Relaxed structures: MgGeO3

Films of MgGeO3 with (001) faces were cut to different thicknesses. Each has the bulk's composition, and bare surfaces. Indices refer to the conventional cell of the ordered crystal (Pnma). The in-plane lattice was held at the bulk's, and all atoms relaxed.

MgGeO3 (Pnma), relaxed in LDA (SIESTA):
{"group": "Pnma", "cell": {"a": 5.133, "b": 7.222, "c": 4.95}, "sites": [["Ge", "4b", 0, 0, 0.5], ["Mg", "4c", 0.0609, 0.25, 0.9844], ["O", "4c", 0.0579, 0.75, 0.6257], ["O", "8d", 0.1927, 0.5657, 0.1865]]}

The (001) surface of MgGeO3 (Pnma), 5.0 Å film, relaxed in r2SCAN (VASP):
20
Lattice="5.1305 0 0 0 7.2321 0 0 0 17.3456" pbc="T T F"
O 1.548 0.297 6.597
O 1.548 3.319 6.597
O 0.304 5.424 7.028
Mg 2.336 5.424 6.958
Mg 2.626 1.808 7.328
Ge 0.189 3.67 7.648
Ge 0.189 7.179 7.648
O 4.737 1.808 7.929
O 3.522 3.994 8.033
O 3.522 6.854 8.033
O 0.957 3.994 9.313
O 0.957 6.854 9.313
O 2.171 1.808 9.417
Ge 2.754 3.67 9.697
Ge 2.754 7.179 9.697
Mg 0.061 1.808 10.017
O 2.869 5.424 10.317
Mg 4.901 5.424 10.387
O 4.114 0.297 10.749
O 4.114 3.319 10.749

The (001) surface of MgGeO3 (Pnma), 5.0 Å film, relaxed in PBEsol (Quantum ESPRESSO):
20
Lattice="5.1403 0 0 0 7.2439 0 0 0 17.3456" pbc="T T F"
O 1.549 0.293 6.59
O 1.549 3.329 6.59
O 0.304 5.433 7.022
Mg 2.34 5.433 6.954
Mg 2.632 1.811 7.328
Ge 0.195 3.674 7.652
Ge 0.195 7.192 7.652
O 4.742 1.811 7.928
O 3.527 3.997 8.021
O 3.527 6.869 8.021
O 0.957 3.997 9.325
O 0.957 6.869 9.325
O 2.172 1.811 9.418
Ge 2.765 3.674 9.693
Ge 2.765 7.192 9.693
Mg 0.062 1.811 10.018
O 2.874 5.433 10.323
Mg 4.91 5.433 10.392
O 4.119 0.293 10.755
O 4.119 3.329 10.755

The (001) surface of MgGeO3 (Pnma), 5.0 Å film, relaxed in LDA (SIESTA):
20
Lattice="5.1324 0 0 0 7.2222 0 0 0 17.3456" pbc="T T F"
O 1.56 0.295 6.592
O 1.56 3.316 6.592
Mg 2.346 5.417 6.946
O 0.304 5.417 6.993
Mg 2.635 1.806 7.343
Ge 0.198 3.665 7.653
Ge 0.198 7.169 7.653
O 4.714 1.806 7.946
O 3.508 3.989 8.009
O 3.508 6.844 8.009
O 0.942 3.989 9.336
O 0.942 6.844 9.336
O 2.148 1.806 9.4
Ge 2.764 3.665 9.693
Ge 2.764 7.169 9.693
Mg 0.069 1.806 10.003
O 2.87 5.417 10.353
Mg 4.912 5.417 10.399
O 4.126 0.295 10.754
O 4.126 3.316 10.754

The (001) surface of MgGeO3 (Pnma), 7.4 Å film, relaxed in r2SCAN (VASP):
30
Lattice="5.1305 0 0 0 7.2321 0 0 0 19.827" pbc="T T F"
O 1.645 0.101 6.591
O 1.645 3.515 6.591
O 4.828 5.424 6.692
Mg 2.726 5.424 7.07
Mg 2.597 1.808 7.289
Ge 0.142 3.754 7.493
Ge 0.142 7.095 7.493
O 4.744 1.808 7.646
O 3.571 4.007 8.333
O 3.571 6.841 8.333
O 0.939 4.077 9.108
O 0.939 6.772 9.108
O 2.213 1.808 9.294
Mg 0.22 1.808 9.765
Ge 2.565 0 9.913
Ge 2.565 3.616 9.913
Mg 4.91 5.424 10.062
O 2.918 5.424 10.533
O 4.191 0.46 10.719
O 4.191 3.156 10.719
O 1.559 0.391 11.494
O 1.559 3.225 11.494
O 0.386 5.424 12.181
Ge 4.988 0.137 12.334
Ge 4.988 3.479 12.334
Mg 2.533 5.424 12.538
Mg 2.405 1.808 12.757
O 0.303 1.808 13.135
O 3.485 3.718 13.236
O 3.485 7.131 13.236

The (001) surface of MgGeO3 (Pnma), 7.4 Å film, relaxed in PBEsol (Quantum ESPRESSO):
30
Lattice="5.1403 0 0 0 7.2439 0 0 0 19.827" pbc="T T F"
O 1.646 0.098 6.578
O 1.646 3.524 6.578
O 4.836 5.433 6.677
Mg 2.723 5.433 7.066
Mg 2.604 1.811 7.286
Ge 0.147 3.762 7.484
Ge 0.147 7.104 7.484
O 4.75 1.811 7.636
O 3.576 4.009 8.323
O 3.576 6.857 8.323
O 0.939 4.082 9.108
O 0.939 6.784 9.108
O 2.214 1.811 9.295
Mg 0.213 1.811 9.751
Ge 2.57 0 9.913
Ge 2.57 3.622 9.913
Mg 4.927 5.433 10.076
O 2.926 5.433 10.532
O 4.201 0.46 10.719
O 4.201 3.162 10.719
O 1.564 0.387 11.503
O 1.564 3.235 11.503
O 0.39 5.433 12.191
Ge 4.994 0.14 12.343
Ge 4.994 3.482 12.343
Mg 2.536 5.433 12.54
Mg 2.417 1.811 12.761
O 0.305 1.811 13.15
O 3.494 3.72 13.249
O 3.494 7.146 13.249

The (001) surface of MgGeO3 (Pnma), 7.4 Å film, relaxed in LDA (SIESTA):
30
Lattice="5.1324 0 0 0 7.2222 0 0 0 19.827" pbc="T T F"
O 1.674 0.097 6.585
O 1.674 3.515 6.585
O 4.832 5.417 6.656
Mg 2.722 5.417 7.073
Mg 2.623 1.806 7.303
Ge 0.161 3.75 7.482
Ge 0.161 7.084 7.482
O 4.74 1.806 7.659
O 3.569 4.006 8.32
O 3.569 6.828 8.32
O 0.928 4.074 9.121
O 0.928 6.759 9.121
O 2.199 1.806 9.284
Mg 0.221 1.806 9.753
Ge 2.566 0 9.913
Ge 2.566 3.611 9.913
Mg 4.911 5.417 10.073
O 2.934 5.417 10.543
O 4.204 0.463 10.706
O 4.204 3.148 10.706
O 1.564 0.395 11.507
O 1.564 3.216 11.507
O 0.392 5.417 12.168
Ge 4.972 0.139 12.345
Ge 4.972 3.472 12.345
Mg 2.509 5.417 12.524
Mg 2.411 1.806 12.754
O 0.3 1.806 13.171
O 3.458 3.708 13.242
O 3.458 7.126 13.242

The (001) surface of MgGeO3 (Pnma), 9.9 Å film, relaxed in r2SCAN (VASP):
40
Lattice="5.1305 0 0 0 7.2321 0 0 0 22.3083" pbc="T T F"
O 1.696 0.088 6.586
O 1.696 3.528 6.586
O 4.853 5.424 6.69
Mg 2.756 5.424 7.038
Mg 2.62 1.808 7.235
O 4.704 1.808 7.454
Ge 0.167 3.711 7.463
Ge 0.167 7.137 7.463
O 3.614 4.039 8.358
O 3.614 6.809 8.358
O 0.917 4.023 9.1
O 0.917 6.825 9.1
O 2.246 1.808 9.251
Ge 2.576 3.621 9.866
Mg 4.809 5.424 9.89
Ge 2.576 7.227 9.866
Mg 0.341 1.808 10.102
O 2.835 5.424 10.486
O 4.1 0.488 10.861
O 4.1 3.128 10.861
O 1.535 0.488 11.447
O 1.535 3.128 11.447
O 0.27 5.424 11.822
Mg 2.906 1.808 12.206
Ge 0.011 3.621 12.443
Mg 2.244 5.424 12.418
Ge 0.011 7.227 12.443
O 4.811 1.808 13.057
O 3.482 4.023 13.208
O 3.482 6.825 13.208
O 1.048 4.039 13.95
O 1.048 6.809 13.95
Ge 2.732 3.711 14.845
Ge 2.732 7.137 14.845
O 2.139 1.808 14.854
Mg 0.055 1.808 15.073
Mg 0.191 5.424 15.271
O 2.288 5.424 15.619
O 4.261 0.088 15.723
O 4.261 3.528 15.723

The (001) surface of MgGeO3 (Pnma), 9.9 Å film, relaxed in PBEsol (Quantum ESPRESSO):
40
Lattice="5.1403 0 0 0 7.2439 0 0 0 22.3083" pbc="T T F"
O 1.699 0.088 6.571
O 1.699 3.534 6.571
O 4.869 5.433 6.676
Mg 2.757 5.433 7.03
Mg 2.631 1.811 7.236
O 4.72 1.811 7.473
Ge 0.176 3.719 7.457
Ge 0.176 7.147 7.457
O 3.618 4.044 8.346
O 3.618 6.821 8.346
O 0.915 4.026 9.101
O 0.915 6.84 9.101
O 2.247 1.811 9.248
Ge 2.581 3.624 9.866
Mg 4.817 5.433 9.89
Ge 2.581 7.242 9.866
Mg 0.322 1.811 10.062
O 2.842 5.433 10.482
O 4.108 0.487 10.858
O 4.108 3.135 10.858
O 1.538 0.487 11.451
O 1.538 3.135 11.451
O 0.272 5.433 11.826
Mg 2.892 1.811 12.246
Ge 0.011 3.624 12.442
Mg 2.247 5.433 12.418
Ge 0.011 7.242 12.442
O 4.817 1.811 13.06
O 3.486 4.026 13.207
O 3.486 6.84 13.207
O 1.048 4.044 13.962
O 1.048 6.821 13.962
O 2.15 1.811 14.835
Ge 2.746 3.719 14.852
Ge 2.746 7.147 14.852
Mg 0.061 1.811 15.073
Mg 0.187 5.433 15.278
O 2.299 5.433 15.632
O 4.269 0.088 15.737
O 4.269 3.534 15.737

The (001) surface of MgGeO3 (Pnma), 9.9 Å film, relaxed in LDA (SIESTA):
40
Lattice="5.1324 0 0 0 7.2222 0 0 0 22.3083" pbc="T T F"
O 1.723 0.089 6.59
O 1.723 3.522 6.59
O 4.867 5.417 6.669
Mg 2.757 5.417 7.053
Mg 2.644 1.806 7.271
Ge 0.191 3.712 7.471
Ge 0.191 7.122 7.471
O 4.72 1.806 7.557
O 3.607 4.046 8.355
O 3.607 6.787 8.355
O 0.896 4.018 9.129
O 0.896 6.815 9.129
O 2.22 1.806 9.243
Ge 2.57 3.612 9.882
Mg 4.788 5.417 9.89
Ge 2.57 7.221 9.882
Mg 0.297 1.806 10.018
O 2.846 5.417 10.506
O 4.105 0.498 10.852
O 4.105 3.113 10.852
O 1.539 0.498 11.457
O 1.539 3.113 11.457
O 0.28 5.417 11.802
Mg 2.864 1.806 12.29
Ge 0.004 3.612 12.426
Mg 2.222 5.417 12.419
Ge 0.004 7.221 12.426
O 4.787 1.806 13.065
O 3.462 4.018 13.179
O 3.462 6.815 13.179
O 1.041 4.046 13.954
O 1.041 6.787 13.954
O 2.153 1.806 14.751
Ge 2.757 3.712 14.837
Ge 2.757 7.122 14.837
Mg 0.078 1.806 15.037
Mg 0.191 5.417 15.255
O 2.301 5.417 15.64
O 4.289 0.089 15.719
O 4.289 3.522 15.719
